Relaxed structures: KNaNb2O6

Shear strain was applied to KNaNb2O6 between [0001] and [1-100]. The strain is the decrease of the right angle between them, in hundredths of a radian. Only the atoms relaxed in the strained cells.

KNaNb2O6 (R3m), relaxed in PBEsol (VASP):
{"group": "R3m", "cell": {"a": 5.617, "c": 13.823}, "sites": [["K", "3a", 0, 0, 0.747], ["Na", "3a", 0, 0, 0.2593], ["Nb", "3a", 0, 0, 0.0017], ["Nb", "3a", 0, 0, 0.5019], ["O", "9b", 0.1669, 0.3338, 0.573], ["O", "9b", 0.1681, 0.3363, 0.0716]]}

KNaNb2O6 (R3m), +1.2% shear strain between [0001] and [1-100], relaxed in PBE (GPAW):
{"group": "Cm", "cell": {"a": 9.826, "b": 5.673, "c": 5.675, "beta": 124.56}, "sites": [["K", "2a", 0.2487, 0.5, 0.2441], ["Na", "2a", 0.2687, 0, 0.7899], ["Nb", "2a", 0.0056, 0, 0.0119], ["Nb", "2a", 0.0056, 0.5, 0.5131], ["O", "2a", 0.2354, 0, 0.2075], ["O", "2a", 0.2355, 0.5, 0.7169], ["O", "4b", 0.4859, 0.2481, 0.7134], ["O", "4b", 0.4861, 0.249, 0.2103]]}

KNaNb2O6 (R3m), +2.4% shear strain between [0001] and [1-100], relaxed in PBE (GPAW):
{"group": "Cm", "cell": {"a": 9.826, "b": 5.673, "c": 5.643, "beta": 124.1}, "sites": [["K", "2a", 0.2494, 0.5, 0.2442], ["Na", "2a", 0.2733, 0, 0.7902], ["Nb", "2a", 0.0067, 0.5, 0.5128], ["Nb", "2a", 0.0069, 0, 0.0115], ["O", "2a", 0.2341, 0, 0.2058], ["O", "2a", 0.2342, 0.5, 0.7188], ["O", "4b", 0.4835, 0.248, 0.7126], ["O", "4b", 0.4861, 0.2486, 0.2112]]}

KNaNb2O6 (R3m), +3.6% shear strain between [0001] and [1-100], relaxed in PBE (GPAW):
{"group": "Cm", "cell": {"a": 9.827, "b": 5.673, "c": 5.61, "beta": 123.63}, "sites": [["K", "2a", 0.2501, 0.5, 0.2445], ["Na", "2a", 0.2771, 0, 0.7907], ["Nb", "2a", 0.0077, 0.5, 0.5124], ["Nb", "2a", 0.008, 0, 0.0109], ["O", "2a", 0.2329, 0.5, 0.7202], ["O", "2a", 0.233, 0, 0.2042], ["O", "4b", 0.4814, 0.248, 0.7119], ["O", "4b", 0.486, 0.2482, 0.2121]]}

KNaNb2O6 (R3m), +3.6% shear strain between [0001] and [1-100], relaxed in PBEsol (VASP):
{"group": "Cm", "cell": {"a": 9.731, "b": 5.617, "c": 5.539, "beta": 123.76}, "sites": [["K", "2a", 0.2492, 0.5, 0.241], ["Na", "2a", 0.2731, 0, 0.7775], ["Nb", "2a", 0.0063, 0.5, 0.5037], ["Nb", "2a", 0.0064, 0, 0.0028], ["O", "2a", 0.2361, 0.5, 0.7247], ["O", "2a", 0.2362, 0, 0.2133], ["O", "4b", 0.4823, 0.2494, 0.7171], ["O", "4b", 0.4858, 0.247, 0.2169]]}
